Tetragonal WPdNi2 from first principles

WPdNi2 was derived from WPtNi2 (I-4m2) by replacing Pt by Pd.

Method
Structure relaxed by r2SCAN in our DFT code. Also run on that structure: RPA@r2SCAN (VASP). Relaxed separately: the hybrid HSE06 (our DFT code) and PBEsol (our DFT code).

Computing times, on virtual CPUs of a shared AMD EPYC server
Method | k-points | One run
r2SCAN (our DFT code) | 15×15×15 | 1.8 min on 1 CPU
PBEsol (our DFT code) | 15×15×15 | 75 s on 1 CPU
r2SCAN+rVV10 (our DFT code) | 15×15×15 | 78 s on 1 CPU
HSE06 (our DFT code) | 12×12×12 | 69 s on 8 CPUs
RPA@r2SCAN (VASP) | n/a | not given
One run is the wall time to compute the 4-atom cell from scratch, at fixed geometry with those k-points, plus any analysis of its bands, orbitals and charges, which differs between methods. The RPA's time for a cell covers about twenty starts of its program, on the primitive cell and several k-meshes, which count as one run.

The properties listed below are for a state with no moment on Ni. The RPA's numerical error is about 5 meV per atom in a crystal with a clear gap and 15 in one without, or at times three times that, so it doesn't resolve smaller differences. Its formation energies count from magnetic elements whose own energies can be 0.1 to 0.2 eV per atom off. HSE06 tends to make a metal's bands too wide and its moments too large, so a GGA is often nearer to measurement. The density of states is a broadened average over interpolated bands, and can be 20% or more from the value at the Fermi level itself.

Properties
Property | Method and value
Formation energy (eV/atom) | r2SCAN gives 0.014, HSE06 gives 0.067, PBEsol gives −0.068, RPA@r2SCAN gives −0.016
Volume per atom (Å³) | r2SCAN gives 12.69, HSE06 gives 12.58, PBEsol gives 12.55
Bulk modulus (GPa) | PBEsol gives 270
Density of states at E_F (states/eV per atom) | r2SCAN gives 0.60, HSE06 gives 0.47, PBEsol gives 0.64
Shear modulus (GPa) | PBEsol gives 103
Debye temperature from elasticity (K) | PBEsol gives 398
Highest phonon at Γ (cm⁻¹) | r2SCAN gives 270, HSE06 gives 275, PBEsol gives 271

It has no band gap in r2SCAN, and the states at the Fermi level are mainly W d and Ni d. It has none in HSE06 either.

Stability
At 0 K, r2SCAN finds no imaginary vibration at the zone centre.

Structure
The crystal is tetragonal (I-4m2). Its primitive cell in fractional coordinates:
a, b, c = 4.643, 4.643, 4.643 Å; α, β, γ = 134.11°, 134.11°, 66.92°
Ni 0.5 0.5 0
Ni 0.25 0.75 0.5
W 0 0 0
Pd 0.75 0.25 0.5